Relaxed structures: In3Ga3PAs5

A uniaxial stress strained In3Ga3PAs5 along [001]. Positive strain is tensile. Indices refer to the conventional cell of the ordered crystal (Pmm2). On the tetragonal axes of the simpler crystal in which P and As aren't told apart, [001] is of the type <001>. The atoms and the rest of the lattice relaxed, so that the only stress is the imposed one.

In3Ga3PAs5 (Pmm2), -0.75% uniaxial strain along [001], relaxed in r2SCAN (VASP):
{"group": "Pmm2", "cell": {"a": 4.144, "b": 12.413, "c": 5.832}, "sites": [["As", "1b", 0, 0.5, 0.2284], ["As", "2g", 0, 0.1634, 0.2303], ["As", "2h", 0.5, 0.3307, 0.77], ["Ga", "1d", 0.5, 0.5, 0.9972], ["Ga", "2h", 0.5, 0.1608, 0.9974], ["In", "1a", 0, 0, 0.5137], ["In", "2g", 0, 0.3321, 0.4975], ["P", "1c", 0.5, 0, 0.7704]]}

In3Ga3PAs5 (Pmm2), -0.75% uniaxial strain along [001], relaxed in PBEsol (VASP):
{"group": "Pmm2", "cell": {"a": 4.137, "b": 12.388, "c": 5.818}, "sites": [["As", "1b", 0, 0.5, 0.2286], ["As", "2g", 0, 0.1633, 0.2303], ["As", "2h", 0.5, 0.3305, 0.7701], ["Ga", "1d", 0.5, 0.5, 0.9971], ["Ga", "2h", 0.5, 0.1604, 0.9973], ["In", "1a", 0, 0, 0.5142], ["In", "2g", 0, 0.3321, 0.4975], ["P", "1c", 0.5, 0, 0.7698]]}

In3Ga3PAs5 (Pmm2), +0.75% uniaxial strain along [001], relaxed in r2SCAN (VASP):
{"group": "Pmm2", "cell": {"a": 4.124, "b": 12.349, "c": 5.921}, "sites": [["As", "1b", 0, 0.5, 0.2285], ["As", "2g", 0, 0.1634, 0.2303], ["As", "2h", 0.5, 0.3307, 0.7697], ["Ga", "1d", 0.5, 0.5, 0.9975], ["Ga", "2h", 0.5, 0.1609, 0.9976], ["In", "1a", 0, 0, 0.5135], ["In", "2g", 0, 0.3322, 0.4975], ["P", "1c", 0.5, 0, 0.7703]]}

In3Ga3PAs5 (Pmm2), +0.75% uniaxial strain along [001], relaxed in PBEsol (VASP):
{"group": "Pmm2", "cell": {"a": 4.117, "b": 12.327, "c": 5.906}, "sites": [["As", "1b", 0, 0.5, 0.2286], ["As", "2g", 0, 0.1632, 0.2305], ["As", "2h", 0.5, 0.3305, 0.7697], ["Ga", "1d", 0.5, 0.5, 0.9971], ["Ga", "2h", 0.5, 0.1605, 0.9975], ["In", "1a", 0, 0, 0.5143], ["In", "2g", 0, 0.3321, 0.4974], ["P", "1c", 0.5, 0, 0.7699]]}

In3Ga3PAs5 (Pmm2), +1.5% uniaxial strain along [001], relaxed in r2SCAN (VASP):
{"group": "Pmm2", "cell": {"a": 4.114, "b": 12.319, "c": 5.965}, "sites": [["As", "1b", 0, 0.5, 0.2286], ["As", "2g", 0, 0.1633, 0.2304], ["As", "2h", 0.5, 0.3307, 0.7696], ["Ga", "1d", 0.5, 0.5, 0.9975], ["Ga", "2h", 0.5, 0.1608, 0.9976], ["In", "1a", 0, 0, 0.5134], ["In", "2g", 0, 0.3322, 0.4975], ["P", "1c", 0.5, 0, 0.7703]]}

In3Ga3PAs5 (Pmm2), +1.5% uniaxial strain along [001], relaxed in PBEsol (VASP):
{"group": "Pmm2", "cell": {"a": 4.107, "b": 12.298, "c": 5.95}, "sites": [["As", "1b", 0, 0.5, 0.2287], ["As", "2g", 0, 0.1632, 0.2306], ["As", "2h", 0.5, 0.3305, 0.7696], ["Ga", "1d", 0.5, 0.5, 0.9971], ["Ga", "2h", 0.5, 0.1605, 0.9974], ["In", "1a", 0, 0, 0.5142], ["In", "2g", 0, 0.3321, 0.4974], ["P", "1c", 0.5, 0, 0.77]]}

In3Ga3PAs5 (Pmm2), +1.5% uniaxial strain along [001], other dimensions held, relaxed in r2SCAN (VASP):
{"group": "Pmm2", "cell": {"a": 4.135, "b": 12.38, "c": 5.965}, "sites": [["As", "1b", 0, 0.5, 0.2287], ["As", "2g", 0, 0.1634, 0.2305], ["As", "2h", 0.5, 0.3307, 0.7694], ["Ga", "1d", 0.5, 0.5, 0.9976], ["Ga", "2h", 0.5, 0.1609, 0.9976], ["In", "1a", 0, 0, 0.5134], ["In", "2g", 0, 0.3321, 0.4975], ["P", "1c", 0.5, 0, 0.7703]]}

In3Ga3PAs5 (Pmm2), +1.5% uniaxial strain along [001], other dimensions held, relaxed in PBEsol (VASP):
{"group": "Pmm2", "cell": {"a": 4.128, "b": 12.361, "c": 5.95}, "sites": [["As", "1b", 0, 0.5, 0.2289], ["As", "2g", 0, 0.1632, 0.2307], ["As", "2h", 0.5, 0.3305, 0.7695], ["Ga", "1d", 0.5, 0.5, 0.9972], ["Ga", "2h", 0.5, 0.1605, 0.9974], ["In", "1a", 0, 0, 0.5141], ["In", "2g", 0, 0.332, 0.4974], ["P", "1c", 0.5, 0, 0.7699]]}
